Relaxed structures: LiTaO3

In LiTaO3, one Ta atom in 8 was replaced by Zr or Ru. All runs used one cell of 40 atoms, in which the atoms and the lattice relaxed.

Ru substituting for Ta in LiTaO3 (R3c), 1 in 8, spin-polarized, relaxed in PBEsol (VASP):
{"group": "R3", "cell": {"a": 10.263, "c": 13.723}, "sites": [["Li", "3a", 0, 0, 0.2808], ["Li", "3a", 0, 0, 0.7849], ["Li", "9b", 0.002, 0.5, 0.7804], ["Li", "9b", 0.1684, 0.337, 0.6156], ["O", "9b", 0.004, 0.3138, 0.7369], ["O", "9b", 0.0061, 0.1903, 0.2359], ["O", "9b", 0.0062, 0.6899, 0.2348], ["O", "9b", 0.0068, 0.8151, 0.7355], ["O", "9b", 0.0172, 0.856, 0.4022], ["O", "9b", 0.0218, 0.1625, 0.9053], ["O", "9b", 0.1675, 0.1437, 0.0695], ["O", "9b", 0.1717, 0.0223, 0.5694], ["Ru", "3a", 0, 0, 0.9955], ["Ta", "3a", 0, 0, 0.4989], ["Ta", "9b", 0.0002, 0.5007, 0.9983], ["Ta", "9b", 0.1671, 0.3343, 0.8316]]}
